Sn2P3O10 (Cm)

Sn2P3O10 was derived from Pb2P3O10 (Cm) by replacing Pb by Sn.

How was it computed?
VASP relaxed the cell in r2SCAN, with PBE PAW potentials (O, P, Sn_d), a 520 eV cutoff, Gaussian smearing of 0.1 eV. A copy was also relaxed with the machine-learned potential MACE-MPA-0.

Computing times, on virtual CPUs of a shared Intel Xeon server
Method | k-points | One run
r2SCAN (VASP) | 6×6×6 | not given
r2SCAN (GPAW) | 6×6×6 | 14 min on 8 CPUs
TPSS (VASP) | 6×6×6 | not given
MACE-MPA-0 | n/a | under 1 s on 1 CPU
One run is the wall time to compute the 15-atom cell from scratch, at fixed geometry with those k-points, plus any analysis of its bands, orbitals and charges, which differs between methods.

A machine-learned potential finds that this structure, once disturbed, distorts and gains at least 55 meV per atom. The formation energy's elemental references include orthorhombic P. The density of states is a broadened average over interpolated bands, and can be 20% or more from the value at the Fermi level itself. A review of the runs doubts the density of states, as the average over energy may be far from the value at the Fermi level itself, and can even change the other way.

Where are the atoms?
The crystal is monoclinic (Cm). Its primitive cell in extended XYZ format, in Å:
15
Lattice="2.8083 -7.293 -0.02 2.8083 7.293 -0.02 -0.783 0 4.7726" pbc="T T T"
O 0.79 0 4.443
O 3.38 0 4.057
O 3.255 -3.057 3.466
O 3.255 3.057 3.466
O 4.13 -1.583 1.617
O 4.13 1.583 1.617
O 1.803 1.242 2.533
O 1.803 -1.242 2.533
O 2.213 3.187 1.129
O 2.213 -3.187 1.129
P 1.973 0 3.533
P 2.928 -2.327 2.153
P 2.928 2.327 2.153
Sn 2.678 -5.136 0.084
Sn 2.678 5.136 0.084

What does the calculation predict?
Property | r2SCAN | MACE-MPA-0
Formation energy (eV/atom) | −2.053 | −2.066
Volume per atom (Å³) | 13.02 | 15.62
Density of states within 0.4 eV of E_F (states/eV per atom) | 0.23 | n/a

It has no band gap in r2SCAN, and the states at the Fermi level are mainly O p and Sn s. The hybrid HSE06 in the program VASP has no result, as it failed a test of convergence.

What is known of its stability?
At 0 K, MACE-MPA-0 finds it unstable against strain.